In2Al3N4Sb (Imm2)

In2Al3N4Sb was derived from In2Ga3As4Sb (Imm2; itself made from GaAs by substitution) by replacing Ga by Al, then replacing As by N.

The geometry is from r2SCAN (VASP, 520 eV cutoff) under symmetry constraints. Values from PBEsol (VASP) and the machine-learned potential PET-OMat-S follow a separate relaxation.

Computing times, on virtual CPUs of a shared Intel Xeon server
Method | k-points | One run
r2SCAN (VASP) | 9×9×9 | 5.6 min on 2 CPUs
PBEsol (VASP) | 9×9×9 | 5 min on 1 CPU
MS1 (VASP) | 9×9×9 | 2.8 min on 6 CPUs
HSE06 (VASP) | 5×5×5 | 26 min on 16 CPUs
PET-OMat-S | n/a | under 1 s on 1 CPU
One run is the wall time to compute the 10-atom cell from scratch, at fixed geometry with those k-points, plus any analysis of its bands, orbitals and charges, which differs between methods.

An atom moved by 0.8 Å as the cell relaxed, so its bonds may not be those that it was built with. The density of states is a broadened average over interpolated bands, and can be 20% or more from the value at the Fermi level itself.

The crystal is orthorhombic (Imm2). Its primitive cell in extended XYZ format, in Å:
10
Lattice="-3.2902 0 0 0 0 -5.1467 1.6451 -8.854 -2.5734" pbc="T T T"
Al -1.645 -6.726 -2.375
Al -1.645 0 -3.573
Al 0 -2.128 -4.948
N -1.645 -5.297 -3.565
N 0 -6.948 -6.567
N -1.645 -1.906 -3.993
N 0 -3.557 -6.138
In 0 -5.41 -4.958
In -1.645 -3.444 -2.384
Sb 0 0 -1.386

At 0 K, PET-OMat-S finds a vibration that is very soft or unstable.

Property | Method and value
Formation energy (eV/atom) | r2SCAN gives −0.543, PBEsol gives −0.457, PET-OMat-S gives −0.420
Volume per atom (Å³) | r2SCAN gives 14.99, PBEsol gives 14.94, PET-OMat-S gives 15.41
Bulk modulus (GPa) | r2SCAN gives 130, PET-OMat-S gives 110
Density of states at E_F (states/eV per atom) | r2SCAN gives 0.13, PBEsol gives 0.14
Shear modulus (GPa) | r2SCAN gives 61, PET-OMat-S gives 53
Debye temperature from elasticity (K) | r2SCAN gives 454, PET-OMat-S gives 425

It has no band gap in r2SCAN.